Relaxed structures from a DFT study of Ti on B's site in BP (F-43m); Ti relaxed off the site

They can include metastable forms, forms that only their symmetry keeps from distorting, and reference structures, such as a clean host or a free molecule. Many lattices were held, and may come from another functional.

A supercell with the defect (31 B, 32 P and 1 Ti atoms, charge +1), relaxed in r2SCAN:
64
Lattice="0 9.0641 0 -9.0641 0 0 0 0 9.0641" pbc="T T T"
B -6.834 6.834 0.014
Ti -0.495 0.495 0.496
P -3.398 1.112 1.113
P -5.625 3.43 1.13
P -1.112 3.398 1.113
P -3.43 5.625 1.13
P -7.921 5.655 1.138
P -5.655 7.921 1.138
P -7.633 1.284 1.285
P -1.284 7.633 1.285
B -9.023 2.285 2.286
B -4.512 2.262 2.263
B -6.784 4.532 2.269
B -2.262 4.512 2.263
B -9.038 6.717 2.332
B -4.532 6.784 2.269
B -6.717 9.038 2.332
B -2.285 9.023 2.286
P -5.625 1.129 3.43
P -1.112 1.112 3.398
P -7.917 3.422 3.423
P -3.394 3.394 3.395
P -1.129 5.625 3.43
P -5.667 5.667 3.412
P -7.924 7.924 3.412
P -3.422 7.917 3.423
B -6.784 2.268 4.533
B -2.262 2.262 4.513
B -9.055 4.548 4.549
B -4.53 4.53 4.531
B -2.268 6.784 4.533
B -9.054 9.054 4.536
B -4.548 9.055 4.549
B -6.8 6.8 4.552
P -3.43 1.129 5.626
P -1.129 3.43 5.626
P -7.921 1.137 5.656
P -5.667 3.411 5.668
P -7.941 5.692 5.693
P -3.411 5.667 5.668
P -5.692 7.941 5.693
P -1.137 7.921 5.656
B -9.038 2.332 6.718
B -2.332 9.038 6.718
B -6.834 0.013 6.835
B -4.532 2.268 6.785
B -2.268 4.532 6.785
B -6.8 4.551 6.801
B -4.551 6.8 6.801
B -0.013 6.834 6.835
P -1.284 1.284 7.633
P -5.655 1.137 7.922
P -7.924 3.411 7.924
P -3.422 3.422 7.918
P -5.692 5.692 7.941
P -1.137 5.655 7.922
P -3.411 7.924 7.924
P -8.025 8.025 8.026
B -6.717 2.331 9.039
B -2.285 2.285 9.024
B -2.331 6.717 9.039
B -9.054 4.535 9.055
B -4.548 4.548 9.056
B -4.535 9.054 9.055

A supercell with the defect (107 B, 108 P and 1 Ti atoms, charge +1), relaxed in r2SCAN:
216
Lattice="0 13.5962 0 -13.5962 0 0 0 0 13.5962" pbc="T T T"
B -9.059 0.004 0.003
B -9.075 9.075 0.003
B -0.003 9.059 0.003
B -11.364 11.364 0.021
Ti -0.481 0.489 0.48
P -7.924 1.134 1.134
P -3.401 1.109 1.111
P -5.659 3.395 1.127
P -1.109 3.401 1.109
P -10.14 3.451 1.132
P -12.455 5.67 1.132
P -7.915 5.676 1.133
P -3.396 5.658 1.127
P -10.193 7.93 1.136
P -5.676 7.915 1.133
P -1.134 7.924 1.134
P -3.45 10.141 1.133
P -12.459 10.18 1.143
P -7.93 10.193 1.136
P -10.181 12.458 1.142
P -5.67 12.454 1.132
P -12.154 1.287 1.287
P -1.283 12.16 1.283
B -13.555 2.282 2.281
B -9.045 2.272 2.27
B -4.52 2.261 2.26
B -11.316 4.543 2.264
B -6.788 4.531 2.264
B -2.261 4.52 2.26
B -13.593 6.795 2.266
B -9.057 6.799 2.267
B -4.531 6.788 2.264
B -2.271 9.046 2.271
B -11.324 9.054 2.273
B -6.799 9.057 2.267
B -13.574 11.239 2.343
B -9.054 11.324 2.273
B -4.543 11.315 2.265
B -11.239 13.571 2.344
B -6.794 13.593 2.266
B -2.283 13.553 2.283
P -5.659 1.126 3.396
P -1.111 1.109 3.401
P -12.443 3.418 3.418
P -7.918 3.402 3.402
P -3.392 3.392 3.392
P -10.188 5.671 3.405
P -5.661 5.66 3.399
P -1.127 5.658 3.395
P -12.46 7.923 3.407
P -7.93 7.93 3.404
P -3.403 7.917 3.402
P -1.133 10.141 3.45
P -10.193 10.192 3.404
P -5.671 10.188 3.405
P -3.419 12.442 3.418
P -12.453 12.451 3.417
P -7.923 12.459 3.406
P -10.141 1.133 3.45
B -11.316 2.266 4.543
B -6.788 2.265 4.53
B -2.261 2.261 4.519
B -13.588 4.539 4.538
B -9.056 4.533 4.532
B -4.527 4.528 4.527
B -11.324 6.799 4.537
B -6.795 6.795 4.532
B -2.264 6.788 4.53
B -9.062 9.062 4.537
B -4.533 9.057 4.533
B -11.321 11.321 4.544
B -6.798 11.324 4.537
B -2.265 11.315 4.543
B -13.583 13.583 4.541
B -4.539 13.589 4.539
B -13.592 9.032 4.562
B -9.031 13.591 4.562
P -12.455 1.132 5.67
P -7.915 1.134 5.676
P -3.396 1.126 5.659
P -10.189 3.405 5.67
P -5.661 3.399 5.66
P -1.127 3.395 5.658
P -12.457 5.672 5.672
P -7.928 5.666 5.667
P -3.399 5.66 5.661
P -10.196 7.934 5.672
P -5.667 7.928 5.667
P -1.134 7.915 5.676
P -12.462 10.189 5.676
P -7.934 10.195 5.672
P -3.405 10.188 5.671
P -10.19 12.46 5.676
P -5.672 12.457 5.672
P -1.133 12.454 5.67
B -11.326 -0.001 6.802
B -13.593 2.266 6.794
B -9.057 2.268 6.799
B -4.531 2.265 6.788
B -11.324 4.538 6.798
B -6.795 4.532 6.795
B -2.264 4.531 6.788
B -13.594 6.804 6.802
B -9.062 6.8 6.799
B -4.532 6.795 6.795
B -11.328 9.067 6.808
B -6.8 9.062 6.8
B -2.267 9.057 6.799
B -13.595 11.326 6.802
B -9.066 11.328 6.809
B -4.538 11.324 6.798
B -6.803 13.594 6.803
B -2.266 13.593 6.794
P -10.193 1.136 7.93
P -5.677 1.134 7.915
P -1.134 1.134 7.923
P -12.46 3.407 7.922
P -7.93 3.404 7.93
P -3.402 3.402 7.918
P -10.196 5.672 7.934
P -5.667 5.667 7.928
P -1.133 5.676 7.915
P -12.465 7.94 7.94
P -7.934 7.934 7.934
P -3.404 7.93 7.93
P -10.203 10.202 7.944
P -5.672 10.195 7.934
P -1.136 10.193 7.93
P -12.464 12.464 7.934
P -7.94 12.464 7.94
P -3.407 12.459 7.922
B -2.271 2.272 9.045
B -13.591 4.564 9.03
B -4.563 13.591 9.031
B -9.075 0.004 9.075
B -0.003 0.004 9.058
B -11.324 2.274 9.053
B -6.799 2.268 9.057
B -9.062 4.539 9.062
B -4.533 4.533 9.056
B -11.328 6.809 9.066
B -6.8 6.8 9.062
B -2.267 6.799 9.057
B -9.068 9.069 9.068
B -4.538 9.062 9.062
B -0.003 9.075 9.075
B -11.339 11.339 9.079
B -6.809 11.328 9.066
B -2.273 11.324 9.054
P -3.451 1.133 10.141
P -1.132 3.451 10.14
P -12.458 1.142 10.18
P -7.93 1.136 10.193
P -10.192 3.404 10.192
P -5.671 3.405 10.188
P -12.461 5.676 10.189
P -7.934 5.672 10.196
P -3.405 5.671 10.188
P -10.202 7.944 10.202
P -5.672 7.934 10.196
P -1.136 7.93 10.193
P -12.477 10.22 10.22
P -7.944 10.202 10.202
P -3.404 10.192 10.192
P -10.22 12.477 10.22
P -5.676 12.46 10.19
P -1.142 12.458 10.18
B -13.573 2.345 11.237
B -2.345 13.571 11.239
B -6.802 -0.001 11.326
B -9.054 2.274 11.324
B -4.543 2.266 11.316
B -11.321 4.545 11.32
B -6.798 4.538 11.323
B -2.264 4.543 11.315
B -13.594 6.803 11.325
B -9.066 6.809 11.327
B -4.537 6.799 11.324
B -11.339 9.08 11.338
B -6.809 9.067 11.328
B -2.273 9.054 11.324
B -9.079 11.339 11.338
B -4.544 11.321 11.321
B -11.364 0.021 11.363
B -0.021 11.364 11.364
P -1.287 1.287 12.153
P -3.418 3.418 12.443
P -10.18 1.142 12.458
P -5.67 1.132 12.455
P -12.452 3.417 12.451
P -7.922 3.407 12.46
P -10.189 5.676 12.461
P -5.672 5.672 12.457
P -1.132 5.67 12.454
P -12.464 7.934 12.464
P -7.94 7.94 12.465
P -3.407 7.923 12.46
P -10.22 10.22 12.477
P -5.676 10.189 12.461
P -1.143 10.18 12.458
P -7.934 12.464 12.464
P -3.417 12.451 12.452
P -12.553 12.552 12.553
B -11.237 2.345 13.572
B -6.794 2.266 13.593
B -2.282 2.282 13.555
B -13.582 4.542 13.582
B -4.539 4.539 13.588
B -9.031 4.564 13.591
B -11.326 6.803 13.594
B -6.802 6.803 13.594
B -2.266 6.795 13.593
B -4.562 9.032 13.592
B -2.344 11.239 13.574
B -6.802 11.326 13.594
B -4.541 13.583 13.582

A supercell with the defect (31 B, 32 P and 1 Ti atoms, charge +1), relaxed in HSE06 with r2SCAN's correction to the forces for the k-mesh:
64
Lattice="0 9.0329 0 -9.0329 0 0 0 0 9.0329" pbc="T T T"
B -6.811 6.814 0.009
Ti -0.495 0.499 0.494
P -3.386 1.105 1.107
P -5.606 3.415 1.124
P -1.108 3.384 1.107
P -7.893 5.633 1.132
P -3.418 5.603 1.124
P -5.635 7.891 1.132
P -7.605 1.278 1.278
P -1.281 7.602 1.28
B -8.989 2.277 2.273
B -4.494 2.254 2.25
B -6.758 4.516 2.257
B -2.251 4.497 2.25
B -9.003 6.694 2.322
B -4.513 6.762 2.257
B -6.692 9.006 2.321
B -2.274 8.991 2.273
P -5.606 1.123 3.417
P -1.108 1.105 3.385
P -7.89 3.408 3.409
P -3.383 3.38 3.382
P -5.648 5.645 3.399
P -1.125 5.603 3.417
P -7.897 7.894 3.399
P -3.411 7.888 3.41
B -6.758 2.261 4.512
B -2.251 2.254 4.493
B -9.02 4.533 4.53
B -4.512 4.515 4.511
B -6.774 6.778 4.532
B -2.258 6.762 4.512
B -9.02 9.024 4.516
B -4.531 9.023 4.53
P -7.893 1.131 5.634
P -3.418 1.123 5.605
P -5.648 3.397 5.647
P -1.125 3.415 5.605
P -3.4 5.645 5.647
P -1.133 7.891 5.635
P -7.914 5.672 5.673
P -5.674 7.912 5.673
B -9.002 2.325 6.69
B -2.321 9.006 6.691
B -6.81 0.013 6.809
B -4.513 2.261 6.757
B -6.774 4.536 6.773
B -2.258 4.516 6.757
B -4.533 6.778 6.773
B -0.01 6.814 6.81
P -1.279 1.278 7.604
P -5.635 1.131 7.892
P -7.896 3.398 7.895
P -3.41 3.408 7.889
P -1.133 5.633 7.892
P -5.674 5.672 7.913
P -3.4 7.894 7.896
P -8.003 8.002 8.003
B -6.691 2.325 9.001
B -2.274 2.277 8.988
B -9.02 4.521 9.019
B -4.531 4.533 9.02
B -2.322 6.694 9.002
B -4.517 9.024 9.019

A supercell with the defect (31 B, 32 P and 1 Ti atoms, charge +1), relaxed in PBEsol with r2SCAN's correction to the forces for the k-mesh:
64
Lattice="0 9.0421 0 -9.0421 0 0 0 0 9.0421" pbc="T T T"
B -6.823 6.827 0.006
Ti -0.532 0.537 0.531
P -3.388 1.105 1.106
P -5.611 3.417 1.125
P -1.106 3.385 1.106
P -7.899 5.639 1.131
P -3.419 5.608 1.125
P -5.641 7.897 1.132
P -7.609 1.274 1.279
P -1.277 7.609 1.276
B -8.996 2.277 2.274
B -4.497 2.255 2.251
B -6.764 4.52 2.258
B -2.252 4.499 2.251
B -9.008 6.701 2.322
B -4.516 6.767 2.258
B -6.697 9.011 2.324
B -2.274 9 2.273
P -5.61 1.124 3.42
P -1.107 1.105 3.387
P -7.897 3.412 3.413
P -3.386 3.383 3.385
P -1.126 5.608 3.418
P -5.653 5.65 3.402
P -7.902 7.901 3.402
P -3.412 7.894 3.411
B -6.765 2.263 4.516
B -2.252 2.255 4.496
B -9.027 4.54 4.535
B -4.515 4.518 4.515
B -6.78 6.783 4.537
B -2.259 6.767 4.515
B -9.028 9.031 4.52
B -4.535 9.031 4.534
P -7.899 1.13 5.64
P -3.42 1.124 5.61
P -1.126 3.417 5.61
P -1.132 7.897 5.64
P -5.653 3.401 5.652
P -7.921 5.68 5.682
P -3.403 5.65 5.652
P -5.682 7.919 5.681
B -9.009 2.325 6.697
B -2.325 9.011 6.696
B -6.822 0.011 6.821
B -4.517 2.263 6.764
B -6.781 4.54 6.78
B -2.259 4.52 6.763
B -4.538 6.783 6.779
B -0.007 6.827 6.823
P -1.28 1.274 7.608
P -5.641 1.13 7.898
P -7.904 3.399 7.903
P -3.414 3.412 7.896
P -1.132 5.639 7.898
P -5.683 5.68 7.92
P -3.403 7.901 7.902
P -8.03 8.032 8.029
B -6.698 2.325 9.008
B -2.275 2.277 8.995
B -9.028 4.524 9.027
B -4.536 4.54 9.026
B -2.323 6.701 9.007
B -4.521 9.031 9.027
